Crystal record: Sr3Ca3SeTeS4 (C2)

This crystal was built from Ca6SeTe5 (C2/m) by replacing 80% of the Te by S in an ordered pattern, then making a 2 + 2 superlattice of Ca and Sr (001) planes (on the ordered crystal's own axes).

How was it computed?
VASP relaxed the cell in HSE06, with PBE PAW potentials (S, Ca_sv, Se, Sr_sv, Te_GW), a 450 eV cutoff, Gaussian smearing of 0.02 eV, 25% exact exchange screened at 0.2 1/Å, and energies, forces and stresses corrected to twice the k-points along each axis by r2SCAN's change. A copy was also relaxed with r2SCAN (VASP).

Computing times, on virtual CPUs of a shared AMD EPYC server
Method | k-points | One run
HSE06 (VASP) | 2×2×1 | 6.5 min on 12 CPUs
r2SCAN (VASP) | 3×3×2 | 4.3 min on 8 CPUs
M08-SO (VASP) | 2×2×1 | 28 min on 16 CPUs
One run is the wall time to compute the 24-atom cell from scratch, at fixed geometry with those k-points, plus any analysis of its bands, orbitals and charges, which differs between methods. Semilocal runs correct the energies, forces and stresses of HSE06 (VASP) for a coarse k-mesh, and a single run's time leaves them out.

Spin-orbit coupling is left out of the properties listed below, though the crystal holds Te. The formation energy's elemental references include the S8 molecule. The HSE06 k-mesh is coarse, which can put its gap about 0.05 eV off.

Where are the atoms?
data_Sr3Ca3SeTeS4
_symmetry_space_group_name_H-M 'C2'
_symmetry_Int_Tables_number 5
_cell_length_a 7.39
_cell_length_b 12.8
_cell_length_c 14.13
_cell_angle_alpha 90
_cell_angle_beta 100.14
_cell_angle_gamma 90
loop_
_atom_site_label
_atom_site_fract_x
_atom_site_fract_y
_atom_site_fract_z
Sr1 0.364 0.4917 0.6327
Ca1 0.3575 0.9907 0.1205
Sr2 0.1035 0.6695 0.3656
Ca2 0.1055 0.1703 0.8774
Ca3 0.3677 0.3388 0.1208
Sr3 0.1283 0.3391 0.3674
Se1 0.2467 0.5029 0.2376
S1 0 0.9994 0
S2 0 0.5003 0.5
Te1 0 0.6647 0
Te2 0 0.1649 0.5
S3 0 0.3334 0
S4 0 0.8337 0.5
S5 0.2473 0.8319 0.2381
S6 0.2444 0.1669 0.2383

What does the calculation predict?
Band gap (eV): HSE06 gives 2.91, r2SCAN gives 2.43
Formation energy (eV/atom): HSE06 gives −2.178, r2SCAN gives −2.316
Volume per atom (Å³): HSE06 gives 27.41, r2SCAN gives 27.50

In HSE06 the gap is indirect; the valence edge is mainly Te p, S p and Se p; the conduction edge is mainly Sr d and Ca d. M08-SO typically makes a semiconductor's gap 1.7 eV too wide. The hybrid M08-SO in the program VASP disagrees on the band gap, giving 4.65 eV.

What is known of its stability?
At 0 K, the machine-learned potential PET-OMat-S finds no imaginary vibration at the zone centre.